Computed properties of Cu2B2S3Se (Pc)

Cu2B2S3Se was built from Cu2B2S3Se (C2) by rearranging the S and Se atoms into a pattern of space group Pc.

HSE06: hybrid DFT (VASP), gave the structure
r2SCAN: meta-GGA DFT (VASP), relaxed for itself
PET-OMAD-S: machine-learned potential, relaxed for itself
PBEsol: plane-wave DFT (VASP), relaxed for itself

Computing times, on virtual CPUs of a shared AMD EPYC server
Method | k-points | One run
HSE06 (VASP) | 3×3×2 | 7.6 min on 16 CPUs
PBEsol (VASP) | 5×5×4 | 4.2 min on 2 CPUs
r2SCAN (VASP) | 5×5×4 | 2.3 min on 16 CPUs
PET-OMAD-S | n/a | under 1 s on 1 CPU
One run is the wall time to compute the 16-atom cell from scratch, at fixed geometry with those k-points, plus any analysis of its bands, orbitals and charges, which differs between methods. Semilocal runs correct the energies, forces and stresses of HSE06 (VASP) for a coarse k-mesh, and a single run's time leaves them out.

The formation energy's elemental references include the S8 molecule. The HSE06 k-mesh is coarse, which can put its gap about 0.05 eV off.

Property | HSE06 | r2SCAN | PET-OMAD-S | PBEsol
Band gap (eV) | 2.55 | 1.80 | n/a | 1.45
Formation energy (eV/atom) | −0.394 | −0.382 | −0.348 | −0.341
Volume per atom (Å³) | 14.80 | 14.73 | 14.39 | 14.44
Bulk modulus (GPa) | n/a | n/a | 115 | n/a
Harmonic-mean electron mass (m_e) | n/a | 0.429 | n/a | 0.430
Harmonic-mean hole mass (m_e) | n/a | 0.52 | n/a | 0.45

In HSE06 the gap is direct in this ordered cell; the valence edge is mainly Cu d and S p.

At 0 K, PET-OMAD-S finds no imaginary vibration in a supercell of 64 atoms. In HSE06 another ordering, of space group P1, lies 3 meV/atom lower.

The crystal is monoclinic, Pc (No. 7), with a = 5.763 Å, b = 7.223 Å, c = 5.839 Å, β = 103.1°. Its sites are B 2a (0.765, 0.123, 0.008), 2a (0.265, 0.363, 0.009); S 2a (0.607, 0.342, 0.099), 2a (0.109, 0.150, 0.103), 2a (0.670, 0.093, 0.664); Se 2a (0.159, 0.601, 0.151); Cu 2a (0.736, 0.374, 0.497), 2a (0.271, 0.115, 0.498). Cu has 3 S at 2.27 to 2.32 and 1 Se at 2.39 to 2.41 Å.